Relaxed structures: KZnB3O6

In KZnB3O6, one Zn atom in 4 was replaced by Sb or Bi. All runs used one cell of 44 atoms, in which the atoms and the lattice relaxed.

KZnB3O6 (P-1), relaxed in HSE06:
{"group": "P-1", "cell": {"a": 6.881, "b": 6.899, "c": 7.066, "alpha": 73.93, "beta": 63.73, "gamma": 69.84}, "sites": [["B", "2i", 0.3188, 0.1985, 0.8368], ["B", "2i", 0.323, 0.7448, 0.4321], ["B", "2i", 0.4967, 0.5927, 0.0957], ["K", "2i", 0.2092, 0.2405, 0.4157], ["O", "2i", 0.1438, 0.12, 0.8885], ["O", "2i", 0.1532, 0.7825, 0.617], ["O", "2i", 0.3214, 0.6297, 0.3025], ["O", "2i", 0.3285, 0.3041, 0.9671], ["O", "2i", 0.4108, 0.6349, 0.9242], ["O", "2i", 0.4941, 0.1694, 0.6395], ["Zn", "2i", 0.1501, 0.8275, 0.8717]]}

KZnB3O6 (P-1), relaxed in PBEsol:
{"group": "P-1", "cell": {"a": 6.827, "b": 6.882, "c": 7.038, "alpha": 63.54, "beta": 72.62, "gamma": 69.29}, "sites": [["B", "2i", 0.2007, 0.3177, 0.8336], ["B", "2i", 0.2556, 0.6804, 0.5653], ["B", "2i", 0.4063, 0.5042, 0.9036], ["K", "2i", 0.2394, 0.2099, 0.4164], ["O", "2i", 0.1247, 0.1398, 0.8832], ["O", "2i", 0.171, 0.4953, 0.6352], ["O", "2i", 0.2185, 0.8535, 0.3795], ["O", "2i", 0.3045, 0.3268, 0.9666], ["O", "2i", 0.3606, 0.5865, 0.0808], ["O", "2i", 0.3687, 0.6829, 0.697], ["Zn", "2i", 0.1715, 0.8522, 0.129]]}

KZnB3O6 (P-1), relaxed in r2SCAN:
{"group": "P-1", "cell": {"a": 6.738, "b": 6.927, "c": 7.058, "alpha": 63.17, "beta": 72.05, "gamma": 68.97}, "sites": [["B", "2i", 0.2033, 0.3164, 0.8331], ["B", "2i", 0.2553, 0.6806, 0.5663], ["B", "2i", 0.4039, 0.5055, 0.9056], ["K", "2i", 0.2414, 0.2049, 0.4212], ["O", "2i", 0.1293, 0.1389, 0.8815], ["O", "2i", 0.1759, 0.4932, 0.6343], ["O", "2i", 0.2196, 0.8513, 0.3798], ["O", "2i", 0.3034, 0.3274, 0.9674], ["O", "2i", 0.3585, 0.5831, 0.0842], ["O", "2i", 0.3617, 0.6862, 0.7013], ["Zn", "2i", 0.1733, 0.8521, 0.1284]]}

KZnB3O6 (P-1), relaxed in r2SCAN+D4:
{"group": "P-1", "cell": {"a": 6.638, "b": 6.938, "c": 7.054, "alpha": 62.92, "beta": 71.27, "gamma": 68.6}, "sites": [["B", "2i", 0.206, 0.3155, 0.8309], ["B", "2i", 0.2561, 0.682, 0.5658], ["B", "2i", 0.4016, 0.5068, 0.9068], ["K", "2i", 0.2429, 0.2026, 0.4226], ["O", "2i", 0.1345, 0.1366, 0.8774], ["O", "2i", 0.1808, 0.4922, 0.6311], ["O", "2i", 0.2221, 0.8529, 0.3785], ["O", "2i", 0.3018, 0.3277, 0.9679], ["O", "2i", 0.3555, 0.5803, 0.0881], ["O", "2i", 0.3561, 0.6902, 0.7044], ["Zn", "2i", 0.1746, 0.8537, 0.1282]]}

Bi substituting for Zn in KZnB3O6 (P-1), 1 in 4, spin-polarized, relaxed in HSE06:
44
Lattice="0.2552 3.9302 -6.2999 4.5808 -6.6425 -0.0072 -9.1685 -2.3609 -6.227" pbc="T T T"
O -7.234 -0.983 -11.952
B -5.86 -1.615 -11.895
Zn -7.84 0.857 -11.612
O -5.57 -2.139 -10.596
O -2.376 -5.226 -9.99
B -4.438 -1.813 -9.895
K -5.245 -4.886 -8.893
K -2.906 1.453 -8.903
B -2.149 -5.797 -8.807
O -4.148 -2.461 -8.774
O -7.64 -0.111 -8.316
O -1.077 -5.47 -7.994
B -0.485 -0.547 -7.639
O -1.487 -1.409 -7.47
Zn -3.404 -1.87 -7.136
B -7.454 -0.748 -7.094
O -8.323 -1.723 -6.752
B 1.642 0.445 -6.837
B -0.787 -6.125 -6.725
O -4.012 -0.088 -6.667
O 0.442 -0.343 -6.642
O -1.819 -7.048 -6.319
O -5.099 -4.671 -6.124
O -2.613 1.781 -6.011
O -3.202 -3.26 -5.825
Bi -0.523 -2.941 -5.718
O -0.437 -5.188 -5.591
O 3.854 -3.462 -5.583
B -3.623 0.836 -5.576
B -4.043 -4.208 -5.39
B 3 -4.448 -5.227
O -3.308 0.212 -4.308
O -3.834 -4.764 -4.118
O 0.871 -2.638 -4.055
O 3.213 -5.073 -4.002
K -1.643 -6.633 -3.605
K 0.972 0.002 -3.532
B -2.224 0.561 -3.527
B 0.569 -3.091 -2.829
O -0.578 -3.843 -2.574
O -1.934 -0.058 -2.38
O 1.4 -2.79 -1.799
Zn 3.374 -6.041 -0.727
O 2.66 -4.248 -0.339

Bi substituting for Zn in KZnB3O6 (P-1), 1 in 4, spin-polarized, relaxed in PBEsol:
44
Lattice="0.2225 3.9243 -6.2589 4.4679 -6.5739 0.0483 -9.1278 -2.412 -6.2663" pbc="T T T"
B -5.888 -1.656 -11.863
O -7.274 -1.024 -11.891
Zn -7.84 0.826 -11.609
O -5.596 -2.224 -10.578
O -3.637 -0.855 -10.329
O -2.465 -5.165 -9.972
B -4.492 -1.863 -9.837
K -5.312 -4.912 -8.881
K -2.94 1.426 -8.881
B -2.252 -5.745 -8.782
O -4.226 -2.517 -8.703
O -7.626 -0.15 -8.367
O -1.194 -5.394 -7.949
B -0.558 -0.538 -7.604
O -1.552 -1.428 -7.456
Zn -3.457 -1.895 -7.102
B -7.44 -0.791 -7.139
O -8.289 -1.802 -6.822
B 1.548 0.486 -6.765
B -0.911 -6.063 -6.681
O -4.015 -0.098 -6.687
O 0.35 -0.323 -6.58
O -1.939 -7 -6.281
O -5.094 -4.686 -6.115
O -2.618 1.769 -6.004
O -3.224 -3.229 -5.746
Bi -0.58 -2.879 -5.688
B -3.628 0.816 -5.576
O -0.563 -5.14 -5.53
O 3.719 -3.378 -5.479
B -4.059 -4.213 -5.347
B 2.867 -4.38 -5.138
O -3.318 0.171 -4.311
O 0.871 -2.588 -4.032
O 3.079 -5.012 -3.907
K -1.693 -6.622 -3.585
K 0.915 0.013 -3.473
B -2.239 0.527 -3.515
B 0.531 -3.04 -2.809
O -0.609 -3.826 -2.583
O -1.95 -0.117 -2.37
O 1.319 -2.699 -1.747
Zn 3.263 -6.011 -0.692
O 2.614 -4.202 -0.347

Bi substituting for Zn in KZnB3O6 (P-1), 1 in 4, spin-polarized, relaxed in r2SCAN:
44
Lattice="0.2287 3.9183 -6.2574 4.4264 -6.5443 0.0546 -9.1082 -2.4395 -6.2746" pbc="T T T"
B -5.874 -1.69 -11.89
O -7.252 -1.043 -11.883
Zn -7.809 0.809 -11.617
O -5.564 -2.28 -10.622
O -3.638 -0.883 -10.352
O -2.479 -5.158 -9.965
B -4.486 -1.894 -9.861
K -5.342 -4.925 -8.921
K -2.946 1.391 -8.879
B -2.277 -5.722 -8.771
O -4.239 -2.515 -8.713
O -7.599 -0.164 -8.369
O -1.239 -5.357 -7.925
B -0.572 -0.517 -7.587
O -1.578 -1.38 -7.434
Zn -3.473 -1.904 -7.104
B -7.435 -0.79 -7.133
O -8.271 -1.807 -6.826
B 1.523 0.52 -6.751
B -0.96 -6.024 -6.656
O -4.037 -0.111 -6.676
O 0.325 -0.282 -6.562
O -2.001 -6.942 -6.254
O -5.088 -4.712 -6.138
O -2.597 1.729 -6.015
O -3.217 -3.27 -5.78
Bi -0.61 -2.856 -5.647
B -3.618 0.796 -5.58
O -0.586 -5.104 -5.513
O 3.686 -3.382 -5.485
B -4.052 -4.244 -5.373
B 2.841 -4.383 -5.145
O -3.304 0.147 -4.321
O 0.891 -2.628 -4.024
O 3.044 -5.011 -3.915
K -1.678 -6.614 -3.549
B -2.227 0.501 -3.525
K 0.931 0.001 -3.448
B 0.53 -3.035 -2.799
O -0.595 -3.838 -2.579
O -1.936 -0.136 -2.383
O 1.267 -2.639 -1.723
Zn 3.221 -5.997 -0.689
O 2.579 -4.178 -0.375

Bi substituting for Zn in KZnB3O6 (P-1), 1 in 4, spin-polarized, relaxed in r2SCAN+D4:
44
Lattice="0.2144 3.9164 -6.2301 4.3599 -6.4981 0.0892 -9.0745 -2.4593 -6.2801" pbc="T T T"
B -5.88 -1.703 -11.862
O -7.255 -1.055 -11.831
Zn -7.785 0.805 -11.599
O -5.563 -2.32 -10.608
O -3.668 -0.89 -10.299
O -2.514 -5.112 -9.924
B -4.508 -1.913 -9.825
K -5.376 -4.921 -8.9
K -2.971 1.382 -8.862
B -2.324 -5.672 -8.728
O -4.278 -2.527 -8.669
O -7.569 -0.174 -8.374
O -1.304 -5.291 -7.868
B -0.611 -0.498 -7.545
O -1.612 -1.368 -7.402
Zn -3.501 -1.911 -7.072
B -3.055 -7.293 -7.047
O -8.235 -1.829 -6.844
O -4.042 -0.109 -6.671
B 1.472 0.549 -6.702
B -1.026 -5.967 -6.605
O 0.279 -0.259 -6.515
O -2.068 -6.882 -6.206
O -5.083 -4.715 -6.125
O -2.587 1.715 -6.007
O -3.232 -3.256 -5.734
Bi -0.645 -2.814 -5.601
B -3.612 0.788 -5.573
O -0.642 -5.057 -5.46
O 3.615 -3.34 -5.427
B -4.06 -4.244 -5.346
B 2.775 -4.347 -5.094
O -3.297 0.127 -4.321
O 0.877 -2.603 -3.994
O 2.975 -4.977 -3.865
K -1.696 -6.595 -3.517
B -2.223 0.481 -3.522
K 0.921 0.005 -3.408
B 0.502 -3.002 -2.771
O -0.613 -3.819 -2.563
O -1.932 -0.165 -2.386
O 1.215 -2.586 -1.686
Zn 3.159 -5.975 -0.664
O 2.545 -4.148 -0.384
